YNbN2 (Pnma)

The starting structure is a calculated one from the Alexandria database (agm005671587).

Our DFT code relaxed the cell in r2SCAN, with our DFT code's soft PAW datasets, plane waves to 500 eV, Gaussian smearing of 0.1 eV. A copy was also relaxed with PBEsol (our DFT code) and the machine-learned potential SevenNet-0.

Computing times, on virtual CPUs of a shared AMD EPYC server
Method | k-points | One run
r2SCAN (our DFT code) | 6×10×3 | 64 s on 1 CPU
r2SCAN (VASP) | 6×10×3 | not given
PBEsol (our DFT code) | 6×10×3 | 46 s on 1 CPU
r2SCAN+SOC (our DFT code) | 6×10×3 | 1.8 min on 2 CPUs
OFR2 (VASP) | 6×10×3 | not given
HSE06 (our DFT code) | 3×6×2 | 65 s on 2 CPUs
SevenNet-0 | n/a | under 1 s on 1 CPU
One run is the wall time to compute the 16-atom cell from scratch, at fixed geometry with those k-points, plus any analysis of its bands, orbitals and charges, which differs between methods.

The density of states is a broadened average over interpolated bands, and can be 20% or more from the value at the Fermi level itself.

{"space_group": "Pnma (No. 62)", "abc_angstrom": [5.659, 3.249, 10.958], "angles": [90, 90, 90], "sites": [["N", "4c", 0.1601, 0.25, 0.2433], ["N", "4c", 0.2456, 0.25, 0.5047], ["Y", "4c", 0.0893, 0.25, 0.8628], ["Nb", "4c", 0.4152, 0.25, 0.1112]]}

Property | r2SCAN | PBEsol | SevenNet-0
Formation energy (eV/atom) | −1.619 | −1.589 | −1.377
Volume per atom (Å³) | 12.59 | 12.30 | 12.87
Bulk modulus (GPa) | n/a | 230 | 173
Density of states within 0.4 eV of E_F (states/eV per atom) | 0.26 | 0.29 | n/a
Shear modulus (GPa) | n/a | 139 | 69
Debye temperature from elasticity (K) | n/a | 635 | 454
Highest phonon at Γ (cm⁻¹) | n/a | 672 | 509

It has no band gap in r2SCAN, and the states at the Fermi level are mainly Nb d and N p.

At 0 K, PBEsol finds no imaginary vibration at the zone centre.